Crystal record: Co2PtPdCu2 (P-4m2)

Co2PtPdCu2 was built from Co2PtNiSi2 (C222; itself made from Pt2Si by substitution) by replacing Ni by Pd, then replacing Si by Cu.

Method
VASP relaxed the cell in PBEsol, with PBE PAW potentials (Co, Cu, Pd, Pt), a 500 eV cutoff, Gaussian smearing of 0.1 eV. That geometry also served for r2SCAN (VASP). A copy was also relaxed with the machine-learned potential MACE-MPA-0.

Computing times, on virtual CPUs of a shared Intel Xeon server
Method | k-points | One run
PBEsol (VASP) | 9×9×6 | not given
r2SCAN (VASP) | 9×9×6 | not given
MACE-MPA-0 | n/a | under 1 s on 1 CPU
PBEsol+DMFT (w2dynamics) | 10×10×8 | 16 min on 16 CPUs
One run is the wall time to compute the 6-atom cell from scratch, at fixed geometry with those k-points, plus any analysis of its bands, orbitals and charges, which differs between methods. DMFT's k-points and times are for primitive cells, which can have fewer atoms, and one run covers its bands and all the iterations of its loop.

A machine-learned potential finds that this structure, once disturbed, distorts and gains at least 466 meV per atom. The density of states is a broadened average over interpolated bands, and can be 20% or more from the value at the Fermi level itself. Bulk Co2PtPdCu2 (Co2PtPdCu2) was computed with parallel spins. At its relaxed geometry under PBEsol, one antiparallel start ends about 145 meV per magnetic atom higher, and no other order was tried.

Structure
The crystal is tetragonal (P-4m2). Its primitive cell in extended XYZ format, in Å:
6
Lattice="2.7824 -2.7824 0 2.7824 2.7824 0 0 0 5.5303" pbc="T T T"
Cu 1.391 1.391 4.154
Cu 1.391 -1.391 1.377
Co 2.782 0 0
Co 0 0 2.765
Pd 0 0 0
Pt 2.782 0 2.765

Properties
Property | PBEsol | MACE-MPA-0 | r2SCAN
Formation energy (eV/atom) | 0.552 | 0.492 | n/a
Spin moment per atom (μB) | 0.74 | n/a | 0.78
Volume per atom (Å³) | 14.27 | 15.35 | n/a
Density of states within 0.4 eV of E_F (states/eV per atom) | 1.34 | n/a | 1.23

It has no band gap in PBEsol, and the states at the Fermi level are mainly Co d. Dynamical mean-field theory (PBEsol+DMFT in w2dynamics; U = 7.3 eV and J = 0.88 eV on Co d; U = 9.4 eV and J = 0.98 eV on Cu d; U = 5.1 eV and J = 0.7 eV on Pd d) describes the paramagnet at 600 K. Such results depend on U and J. The paramagnet is a bad metal, in which d electrons of Co scatter too strongly to form quasiparticles, so it has no mass enhancement. It has unscreened d moments of up to 1.9 μB.

Stability
At 0 K, MACE-MPA-0 finds it unstable, with imaginary vibration at the zone centre (down to 59i cm⁻¹). In PBEsol it is unstable against its elements.